Relaxed structures: YAuAl

In YAuAl, one Au atom in 8 was replaced by Ga, Cd or Pt. All runs used one cell of 24 atoms, in which the atoms and the lattice relaxed.

YAuAl (Pnma), relaxed in r2SCAN:
{"group": "Pnma", "cell": {"a": 7.198, "b": 4.455, "c": 7.762}, "sites": [["Al", "4c", 0.1762, 0.75, 0.5796], ["Au", "4c", 0.2114, 0.25, 0.4075], ["Y", "4c", 0.0073, 0.75, 0.2]]}

YAuAl (Pnma), relaxed in HSE06:
{"group": "Pnma", "cell": {"a": 7.178, "b": 4.478, "c": 7.77}, "sites": [["Al", "4c", 0.1818, 0.75, 0.5812], ["Au", "4c", 0.2104, 0.25, 0.4101], ["Y", "4c", 0.0069, 0.75, 0.2038]]}

Ga substituting for Au in YAuAl (Pnma), 1 in 8, relaxed in r2SCAN:
24
Lattice="-7.2084 4.4458 -0.005 7.2084 4.4458 0.005 -0.0054 4.4458 -7.7602" pbc="T T T"
Al -2.389 10.003 -7.185
Al -2.34 5.557 -7.137
Au 2.084 5.557 -7.041
Au 2.065 10.003 -7.044
Y -0.036 7.782 -6.197
Y -0.036 12.224 -6.197
Y -3.667 7.777 -5.448
Y 3.541 7.783 -5.443
Au -1.532 5.557 -4.602
Ga -1.53 10.003 -4.623
Al 1.299 5.557 -4.502
Al 1.265 10.003 -4.505
Al -1.271 3.347 -3.243
Au 1.515 3.331 -3.17
Al -1.271 7.767 -3.243
Au 1.515 7.783 -3.17
Y -3.569 5.557 -2.35
Y 3.633 5.557 -2.289
Y 0.056 5.557 -1.551
Y 0.069 1.111 -1.523
Au -2.068 3.328 -0.708
Au -2.068 7.786 -0.708
Al 2.334 3.33 -0.622
Al 2.334 7.784 -0.622

Ga substituting for Au in YAuAl (Pnma), 1 in 8, relaxed in PBEsol:
24
Lattice="-7.1361 4.4222 -0.0033 7.1361 4.4222 0.0033 -0.0036 4.4222 -7.7029" pbc="T T T"
Al -2.318 5.528 -7.082
Al -2.358 9.95 -7.128
Au 2.068 5.528 -6.983
Au 2.048 9.95 -6.989
Y -0.036 7.748 -6.163
Y -0.036 12.152 -6.163
Y -3.632 7.739 -5.392
Y 3.505 7.738 -5.389
Au -1.511 5.528 -4.574
Ga -1.519 9.95 -4.594
Al 1.276 5.528 -4.471
Al 1.257 9.95 -4.472
Al -1.259 3.325 -3.22
Al -1.259 7.73 -3.22
Au 1.498 3.313 -3.139
Au 1.498 7.742 -3.139
Y -3.527 5.528 -2.345
Y 3.598 5.528 -2.287
Y 0.071 1.106 -1.499
Y 0.058 5.528 -1.531
Au -2.048 3.31 -0.709
Au -2.048 7.745 -0.709
Al 2.316 3.312 -0.618
Al 2.316 7.743 -0.618

Ga substituting for Au in YAuAl (Pnma), 1 in 8, relaxed in HSE06:
24
Lattice="-7.1996 4.4608 -0.0056 7.1996 4.4608 0.0056 -0.006 4.4608 -7.7657" pbc="T T T"
Al -2.372 10.037 -7.186
Al -2.31 5.576 -7.136
Au 2.087 5.576 -7.058
Au 2.071 10.037 -7.061
Y -0.031 7.806 -6.183
Y -0.031 12.268 -6.183
Y -3.661 7.801 -5.472
Y 3.539 7.812 -5.467
Au -1.527 5.576 -4.595
Ga -1.52 10.037 -4.617
Al 1.323 5.576 -4.512
Al 1.286 10.037 -4.519
Au 1.507 3.344 -3.184
Al -1.292 3.365 -3.233
Al -1.292 7.787 -3.233
Au 1.507 7.808 -3.184
Y -3.572 5.576 -2.337
Y 3.624 5.576 -2.269
Y 0.053 5.576 -1.564
Y 0.068 1.115 -1.543
Au -2.071 3.339 -0.697
Au -2.071 7.813 -0.697
Al 2.305 3.341 -0.629
Al 2.305 7.811 -0.629

Cd substituting for Au in YAuAl (Pnma), 1 in 8, relaxed in r2SCAN:
24
Lattice="-7.2152 4.4847 0.0031 7.2152 4.4847 -0.0031 0.0033 4.4847 -7.7842" pbc="T T T"
Al -2.287 5.606 -7.154
Al -2.378 10.09 -7.216
Au 2.081 5.606 -7.074
Au 2.095 10.09 -7.101
Y -0.021 7.814 -6.211
Y -0.021 12.367 -6.211
Y -3.669 7.819 -5.487
Y 3.546 7.877 -5.49
Au -1.52 5.606 -4.604
Cd -1.512 10.09 -4.606
Al 1.328 5.606 -4.507
Al 1.363 10.09 -4.548
Al -1.307 3.422 -3.221
Au 1.514 3.361 -3.193
Al -1.307 7.79 -3.221
Au 1.514 7.851 -3.193
Y -3.567 5.606 -2.334
Y 3.615 5.606 -2.252
Y 0.06 1.121 -1.583
Y 0.057 5.606 -1.549
Au -2.081 3.36 -0.694
Au -2.081 7.852 -0.694
Al 2.31 3.345 -0.635
Al 2.31 7.867 -0.635

Cd substituting for Au in YAuAl (Pnma), 1 in 8, relaxed in PBEsol:
24
Lattice="-7.1435 4.4579 0.0043 7.1435 4.4579 -0.0043 0.0046 4.4579 -7.7242" pbc="T T T"
Al -2.355 10.03 -7.157
Al -2.275 5.572 -7.098
Au 2.063 5.572 -7.012
Au 2.077 10.03 -7.038
Y -0.023 7.773 -6.181
Y -0.023 12.288 -6.181
Y -3.636 7.776 -5.425
Y 3.508 7.827 -5.43
Au -1.502 5.572 -4.577
Cd -1.497 10.03 -4.576
Al 1.299 5.572 -4.473
Al 1.344 10.03 -4.51
Au 1.498 3.34 -3.16
Al -1.283 3.398 -3.2
Al -1.283 7.747 -3.2
Au 1.498 7.805 -3.16
Y -3.525 5.572 -2.33
Y 3.58 5.572 -2.254
Y 0.062 1.114 -1.554
Y 0.059 5.572 -1.522
Au -2.062 3.339 -0.696
Au -2.062 7.806 -0.696
Al 2.297 3.326 -0.63
Al 2.297 7.819 -0.63

Cd substituting for Au in YAuAl (Pnma), 1 in 8, relaxed in HSE06:
24
Lattice="-7.2045 4.4983 0.0026 7.2045 4.4983 -0.0026 0.0028 4.4983 -7.7978" pbc="T T T"
Al -2.26 5.623 -7.159
Al -2.352 10.121 -7.224
Au 2.084 5.623 -7.098
Au 2.095 10.121 -7.123
Y -0.018 7.835 -6.205
Y -0.018 12.408 -6.205
Y -3.662 7.842 -5.519
Y 3.543 7.902 -5.522
Au -1.514 5.623 -4.6
Cd -1.508 10.121 -4.604
Al 1.382 10.121 -4.563
Al 1.353 5.623 -4.522
Al -1.329 3.434 -3.217
Au 1.508 3.37 -3.211
Al -1.329 7.812 -3.217
Au 1.508 7.875 -3.211
Y -3.567 5.623 -2.319
Y 3.607 5.623 -2.235
Y 0.06 1.125 -1.6
Y 0.054 5.623 -1.567
Au -2.081 3.369 -0.684
Au -2.081 7.877 -0.684
Al 2.281 3.356 -0.643
Al 2.281 7.889 -0.643

Pt substituting for Au in YAuAl (Pnma), 1 in 8, relaxed in r2SCAN:
24
Lattice="-7.1888 4.4365 -0.0057 7.1888 4.4365 0.0057 -0.0062 4.4365 -7.7508" pbc="T T T"
Al -2.317 9.982 -7.111
Al 4.808 9.982 -7.141
Au 2.06 5.546 -7.023
Au 2.052 9.982 -6.992
Y -0.076 7.781 -6.216
Y -0.076 12.184 -6.216
Y 3.552 7.74 -5.396
Y -3.637 7.788 -5.401
Au -1.528 5.546 -4.6
Pt -1.536 9.982 -4.624
Al 1.233 5.546 -4.486
Al 1.168 9.982 -4.454
Al -1.234 3.284 -3.298
Al -1.234 7.807 -3.298
Au 1.533 3.329 -3.135
Au 1.533 7.762 -3.135
Y 3.697 5.546 -2.395
Y -3.544 5.546 -2.331
Y 0.046 1.109 -1.517
Y 0.049 5.546 -1.548
Au -2.073 3.328 -0.742
Au -2.073 7.763 -0.742
Al 2.356 3.345 -0.6
Al 2.356 7.746 -0.6

Pt substituting for Au in YAuAl (Pnma), 1 in 8, relaxed in PBEsol:
24
Lattice="-7.1216 4.4118 -0.0079 7.1216 4.4118 0.0079 -0.0086 4.4118 -7.693" pbc="T T T"
Al -2.312 9.927 -7.067
Al 4.758 9.927 -7.088
Au 2.039 5.515 -6.961
Au 2.032 9.927 -6.93
Y -0.084 7.74 -6.182
Y -0.084 12.113 -6.182
Y -3.606 7.745 -5.35
Y 3.515 7.696 -5.342
Au -1.515 5.515 -4.576
Pt -1.525 9.927 -4.597
Al 1.216 5.515 -4.453
Al 1.157 9.927 -4.421
Al -1.218 3.27 -3.271
Al -1.218 7.76 -3.271
Au 1.517 3.312 -3.103
Au 1.517 7.718 -3.103
Y 3.667 5.515 -2.39
Y -3.509 5.515 -2.332
Y 0.05 1.103 -1.492
Y 0.054 5.515 -1.52
Au -2.055 3.31 -0.746
Au -2.055 7.72 -0.746
Al 2.338 3.325 -0.594
Al 2.338 7.705 -0.594

Pt substituting for Au in YAuAl (Pnma), 1 in 8, relaxed in HSE06:
24
Lattice="-7.1759 4.4537 -0.0051 7.1759 4.4537 0.0051 -0.0055 4.4537 -7.7565" pbc="T T T"
Al -2.345 5.567 -7.143
Al -2.273 10.021 -7.102
Au 2.062 5.567 -7.046
Au 2.057 10.021 -7.013
Y -0.072 7.811 -6.198
Y -0.072 12.23 -6.198
Y -3.625 7.82 -5.425
Y 3.551 7.768 -5.42
Au -1.516 5.567 -4.588
Pt -1.524 10.021 -4.609
Al 1.26 5.567 -4.501
Al 1.199 10.021 -4.469
Al -1.262 3.295 -3.292
Al -1.262 7.839 -3.292
Au 1.521 3.342 -3.153
Au 1.521 7.792 -3.153
Y 3.689 5.567 -2.379
Y -3.54 5.567 -2.309
Y 0.046 5.567 -1.571
Y 0.04 1.113 -1.543
Au -2.08 3.342 -0.726
Au -2.08 7.792 -0.726
Al 2.32 3.359 -0.612
Al 2.32 7.776 -0.612
